Relaxed structures: SrHI

In a sheet of SrHI, one I atom in 8 was replaced by S or Se. All runs used one cell of 24 atoms, in which the atoms and the in-plane lattice relaxed.

A sheet of SrHI, relaxed in HSE06:
24
Lattice="8.5186 0 0 0 8.5186 0 0 0 18.6825" pbc="T T F"
I 2.13 0 6.44
I 6.389 0 6.44
I 2.13 4.259 6.44
I 6.389 4.259 6.44
Sr 0 2.13 8.014
Sr 4.259 2.13 8.014
Sr 0 6.389 8.014
Sr 4.259 6.389 8.014
H 0 0 9.341
H 4.259 0 9.341
H 2.13 2.13 9.341
H 6.389 2.13 9.341
H 0 4.259 9.341
H 4.259 4.259 9.341
H 2.13 6.389 9.341
H 6.389 6.389 9.341
Sr 2.13 0 10.668
Sr 6.389 0 10.668
Sr 2.13 4.259 10.668
Sr 6.389 4.259 10.668
I 0 2.13 12.242
I 4.259 2.13 12.242
I 0 6.389 12.242
I 4.259 6.389 12.242

A sheet of SrHI, relaxed in PBEsol:
24
Lattice="8.4223 0 0 0 8.4223 0 0 0 18.6825" pbc="T T F"
I 2.106 0 6.509
I 6.317 0 6.509
I 2.106 4.211 6.509
I 6.317 4.211 6.509
Sr 0 2.106 8.044
Sr 4.211 2.106 8.044
Sr 0 6.317 8.044
Sr 4.211 6.317 8.044
H 0 0 9.341
H 4.211 0 9.341
H 2.106 2.106 9.341
H 6.317 2.106 9.341
H 0 4.211 9.341
H 4.211 4.211 9.341
H 2.106 6.317 9.341
H 6.317 6.317 9.341
Sr 2.106 0 10.639
Sr 6.317 0 10.639
Sr 2.106 4.211 10.639
Sr 6.317 4.211 10.639
I 0 2.106 12.174
I 4.211 2.106 12.174
I 0 6.317 12.174
I 4.211 6.317 12.174

A sheet of SrHI, relaxed in r2SCAN:
24
Lattice="8.528 0 0 0 8.528 0 0 0 18.6825" pbc="T T F"
I 2.132 0 6.434
I 6.396 0 6.434
I 2.132 4.264 6.434
I 6.396 4.264 6.434
Sr 0 2.132 8.012
Sr 4.264 2.132 8.012
Sr 0 6.396 8.012
Sr 4.264 6.396 8.012
H 0 0 9.341
H 4.264 0 9.341
H 2.132 2.132 9.341
H 6.396 2.132 9.341
H 0 4.264 9.341
H 4.264 4.264 9.341
H 2.132 6.396 9.341
H 6.396 6.396 9.341
Sr 2.132 0 10.67
Sr 6.396 0 10.67
Sr 2.132 4.264 10.67
Sr 6.396 4.264 10.67
I 0 2.132 12.248
I 4.264 2.132 12.248
I 0 6.396 12.248
I 4.264 6.396 12.248

A sheet of SrHI, relaxed in r2SCAN+rVV10:
24
Lattice="8.4788 0 0 0 8.4788 0 0 0 18.6825" pbc="T T F"
I 2.12 0 6.445
I 6.359 0 6.445
I 2.12 4.239 6.445
I 6.359 4.239 6.445
Sr 0 2.12 8.016
Sr 4.239 2.12 8.016
Sr 0 6.359 8.016
Sr 4.239 6.359 8.016
H 0 0 9.341
H 4.239 0 9.341
H 2.12 2.12 9.341
H 6.359 2.12 9.341
H 0 4.239 9.341
H 4.239 4.239 9.341
H 2.12 6.359 9.341
H 6.359 6.359 9.341
Sr 2.12 0 10.666
Sr 6.359 0 10.666
Sr 2.12 4.239 10.666
Sr 6.359 4.239 10.666
I 0 2.12 12.238
I 4.239 2.12 12.238
I 0 6.359 12.238
I 4.239 6.359 12.238

A sheet of SrHI, relaxed in HISS:
24
Lattice="8.5033 0 0 0 8.5033 0 0 0 18.6825" pbc="T T F"
I 2.126 0 6.448
I 6.377 0 6.448
I 2.126 4.252 6.448
I 6.377 4.252 6.448
Sr 0 2.126 8.016
Sr 4.252 2.126 8.016
Sr 0 6.377 8.016
Sr 4.252 6.377 8.016
H 0 0 9.341
H 4.252 0 9.341
H 2.126 2.126 9.341
H 6.377 2.126 9.341
H 0 4.252 9.341
H 4.252 4.252 9.341
H 2.126 6.377 9.341
H 6.377 6.377 9.341
Sr 2.126 0 10.666
Sr 6.377 0 10.666
Sr 2.126 4.252 10.666
Sr 6.377 4.252 10.666
I 0 2.126 12.235
I 4.252 2.126 12.235
I 0 6.377 12.235
I 4.252 6.377 12.235

S substituting for I in a sheet of SrHI, 1 in 8, spin-polarized, relaxed in HSE06:
24
Lattice="8.464 0 0 0 8.464 0 0 0 18.6825" pbc="T T F"
I 6.348 0 6.336
I 2.116 4.232 6.336
I 6.348 4.232 6.406
S 2.116 0 7.132
Sr 0.028 2.088 7.959
Sr 4.204 2.088 7.959
Sr 0.028 6.376 7.959
Sr 4.204 6.376 7.959
H 4.234 0 9.344
H 8.462 0 9.344
H 2.116 2.118 9.344
H 6.348 2.094 9.295
H 0.022 4.232 9.295
H 4.21 4.232 9.295
H 2.116 6.346 9.344
H 6.348 6.37 9.295
Sr 6.348 4.232 10.593
Sr 2.116 0 10.703
Sr 6.348 0 10.664
Sr 2.116 4.232 10.664
I 4.24 2.124 12.241
I 8.456 2.124 12.241
I 4.24 6.34 12.241
I 8.456 6.34 12.241

S substituting for I in a sheet of SrHI, 1 in 8, spin-polarized, relaxed in PBEsol:
24
Lattice="8.3801 0 0 0 8.3801 0 0 0 18.6825" pbc="T T F"
I 6.285 0 6.417
I 2.095 4.19 6.417
I 6.285 4.19 6.5
S 2.095 0 7.304
Sr 0.042 2.053 7.983
Sr 4.148 2.053 7.983
Sr 0.042 6.327 7.983
Sr 4.148 6.327 7.983
H 6.285 2.061 9.288
H 0.034 4.19 9.288
H 4.156 4.19 9.288
H 6.285 6.319 9.288
H 4.209 0 9.362
H 8.361 0 9.362
H 2.095 2.114 9.362
H 2.095 6.266 9.362
Sr 6.285 4.19 10.516
Sr 2.095 0 10.644
Sr 6.285 0 10.635
Sr 2.095 4.19 10.635
I 4.197 2.102 12.148
I 8.373 2.102 12.148
I 4.197 6.278 12.148
I 8.373 6.278 12.148

S substituting for I in a sheet of SrHI, 1 in 8, spin-polarized, relaxed in r2SCAN:
24
Lattice="8.4753 0 0 0 8.4753 0 0 0 18.6825" pbc="T T F"
I 6.356 0 6.331
I 2.119 4.238 6.331
I 6.356 4.238 6.404
S 2.119 0 7.165
Sr 0.031 2.088 7.954
Sr 4.207 2.088 7.954
Sr 0.031 6.388 7.954
Sr 4.207 6.388 7.954
H 4.248 0 9.349
H 8.465 0 9.349
H 2.119 2.129 9.349
H 6.356 2.094 9.294
H 0.025 4.238 9.294
H 4.213 4.238 9.294
H 2.119 6.346 9.349
H 6.356 6.381 9.294
Sr 6.356 4.238 10.585
Sr 2.119 0 10.689
Sr 6.356 0 10.667
Sr 2.119 4.238 10.667
I 4.244 2.125 12.241
I 8.469 2.125 12.241
I 4.244 6.35 12.241
I 8.469 6.35 12.241

S substituting for I in a sheet of SrHI, 1 in 8, spin-polarized, relaxed in r2SCAN+rVV10:
24
Lattice="8.4295 0 0 0 8.4295 0 0 0 18.6825" pbc="T T F"
I 6.322 0 6.344
I 2.107 4.215 6.344
I 6.322 4.215 6.416
S 2.107 0 7.17
Sr 0.03 2.077 7.959
Sr 4.185 2.077 7.959
Sr 0.03 6.352 7.959
Sr 4.185 6.352 7.959
H 4.224 0 9.349
H 8.42 0 9.349
H 2.107 2.117 9.349
H 6.322 2.083 9.294
H 0.024 4.215 9.294
H 4.191 4.215 9.294
H 2.107 6.312 9.349
H 6.322 6.346 9.294
Sr 6.322 4.215 10.582
Sr 2.107 0 10.684
Sr 6.322 0 10.663
Sr 2.107 4.215 10.663
I 4.222 2.114 12.23
I 8.423 2.114 12.23
I 4.222 6.315 12.23
I 8.423 6.315 12.23

S substituting for I in a sheet of SrHI, 1 in 8, spin-polarized, relaxed in HISS:
24
Lattice="8.4473 0 0 0 8.4473 0 0 0 18.6825" pbc="T T F"
I 6.335 0 6.346
I 2.112 4.224 6.346
I 6.335 4.224 6.41
S 2.112 0 7.083
Sr 0.026 2.086 7.965
Sr 4.198 2.086 7.965
Sr 0.026 6.361 7.965
Sr 4.198 6.361 7.965
H 0.002 0 9.342
H 4.221 0 9.342
H 2.112 2.11 9.342
H 6.335 2.093 9.296
H 0.019 4.224 9.296
H 4.205 4.224 9.296
H 2.112 6.338 9.342
H 6.335 6.354 9.296
Sr 6.335 4.224 10.601
Sr 2.112 0 10.71
Sr 6.335 0 10.662
Sr 2.112 4.224 10.662
I 4.233 2.121 12.24
I 8.438 2.121 12.24
I 4.233 6.326 12.24
I 8.438 6.326 12.24

Se substituting for I in a sheet of SrHI, 1 in 8, spin-polarized, relaxed in HSE06:
24
Lattice="8.5053 0 0 0 8.5053 0 0 0 18.6825" pbc="T T F"
I 6.379 0 6.38
I 2.126 4.253 6.38
I 6.379 4.253 6.405
Se 2.126 0 6.991
Sr 0.007 2.119 7.976
Sr 4.245 2.119 7.976
Sr 0.007 6.386 7.976
Sr 4.245 6.386 7.976
H 0.003 0 9.336
H 4.249 0 9.336
H 2.126 2.123 9.336
H 6.379 2.117 9.313
H 0.01 4.253 9.313
H 4.243 4.253 9.313
H 2.126 6.382 9.336
H 6.379 6.389 9.313
Sr 6.379 4.253 10.622
Sr 2.126 0 10.691
Sr 6.379 0 10.654
Sr 2.126 4.253 10.654
I 4.257 2.13 12.229
I 8.501 2.13 12.229
I 4.257 6.375 12.229
I 8.501 6.375 12.229

Se substituting for I in a sheet of SrHI, 1 in 8, spin-polarized, relaxed in PBEsol:
24
Lattice="8.4221 0 0 0 8.4221 0 0 0 18.6825" pbc="T T F"
I 6.317 0 6.466
I 2.106 4.211 6.466
I 6.317 4.211 6.492
Se 2.106 0 7.147
Sr 0.015 2.09 8.003
Sr 4.196 2.09 8.003
Sr 0.015 6.332 8.003
Sr 4.196 6.332 8.003
H 4.22 0 9.347
H 8.413 0 9.347
H 2.106 2.115 9.347
H 6.317 2.089 9.31
H 0.017 4.211 9.31
H 4.194 4.211 9.31
H 2.106 6.308 9.347
H 6.317 6.333 9.31
Sr 2.106 0 10.638
Sr 6.317 0 10.62
Sr 2.106 4.211 10.62
Sr 6.317 4.211 10.559
I 4.213 2.108 12.137
I 8.42 2.108 12.137
I 4.213 6.314 12.137
I 8.42 6.314 12.137

Se substituting for I in a sheet of SrHI, 1 in 8, spin-polarized, relaxed in r2SCAN:
24
Lattice="8.5169 0 0 0 8.5169 0 0 0 18.6825" pbc="T T F"
I 6.388 0 6.374
I 2.129 4.258 6.374
I 6.388 4.258 6.403
Se 2.129 0 7.018
Sr 0.009 2.12 7.972
Sr 4.249 2.12 7.972
Sr 0.009 6.397 7.972
Sr 4.249 6.397 7.972
H 4.262 0 9.34
H 8.513 0 9.34
H 2.129 2.133 9.34
H 6.388 2.118 9.312
H 0.011 4.258 9.312
H 4.247 4.258 9.312
H 2.129 6.384 9.34
H 6.388 6.399 9.312
Sr 6.388 4.258 10.616
Sr 2.129 0 10.68
Sr 6.388 0 10.656
Sr 2.129 4.258 10.656
I 4.262 2.132 12.229
I 8.514 2.132 12.229
I 4.262 6.384 12.229
I 8.514 6.384 12.229

Se substituting for I in a sheet of SrHI, 1 in 8, spin-polarized, relaxed in r2SCAN+rVV10:
24
Lattice="8.4703 0 0 0 8.4703 0 0 0 18.6825" pbc="T T F"
I 6.353 0 6.388
I 2.118 4.235 6.388
I 6.353 4.235 6.414
Se 2.118 0 7.026
Sr 0.008 2.109 7.977
Sr 4.227 2.109 7.977
Sr 0.008 6.361 7.977
Sr 4.227 6.361 7.977
H 4.239 0 9.339
H 8.467 0 9.339
H 2.118 2.121 9.339
H 6.353 2.107 9.313
H 0.011 4.235 9.313
H 4.224 4.235 9.313
H 2.118 6.349 9.339
H 6.353 6.364 9.313
Sr 6.353 4.235 10.612
Sr 2.118 0 10.675
Sr 6.353 0 10.651
Sr 2.118 4.235 10.651
I 4.238 2.12 12.218
I 8.468 2.12 12.218
I 4.238 6.35 12.218
I 8.468 6.35 12.218

Se substituting for I in a sheet of SrHI, 1 in 8, spin-polarized, relaxed in HISS:
24
Lattice="8.4872 0 0 0 8.4872 0 0 0 18.6825" pbc="T T F"
I 6.365 0 6.388
I 2.122 4.244 6.388
I 6.365 4.244 6.411
Se 2.122 0 6.95
Sr 0.007 2.115 7.98
Sr 4.237 2.115 7.98
Sr 0.007 6.372 7.98
Sr 4.237 6.372 7.98
H 0.006 0 9.335
H 4.237 0 9.335
H 2.122 2.116 9.335
H 6.365 2.114 9.314
H 0.008 4.244 9.314
H 4.236 4.244 9.314
H 2.122 6.372 9.335
H 6.365 6.374 9.314
Sr 6.365 4.244 10.627
Sr 2.122 0 10.696
Sr 6.365 0 10.653
Sr 2.122 4.244 10.653
I 4.249 2.127 12.227
I 8.482 2.127 12.227
I 4.249 6.36 12.227
I 8.482 6.36 12.227
